Relaxed structures: SiO2

Films of SiO2 with (001) faces were cut to different thicknesses. Each has the bulk's composition, and bare surfaces. The in-plane lattice was held at the bulk's, and all atoms relaxed.

The (001) surface of SiO2 (P42/mnm), 5.4 Å film, relaxed in PBEsol (VASP):
12
Lattice="4.194 0 0 0 4.194 0 0 0 17.0251" pbc="T T F"
O 1.049 1.049 5.479
O 3.146 3.146 5.479
Si 0 0 6.257
Si 2.097 2.097 6.257
O 3.146 1.049 7.036
O 1.049 3.146 7.036
O 1.048 1.048 9.99
O 3.146 3.146 9.99
Si 0 0 10.768
Si 2.097 2.097 10.768
O 3.146 1.049 11.547
O 1.049 3.146 11.547
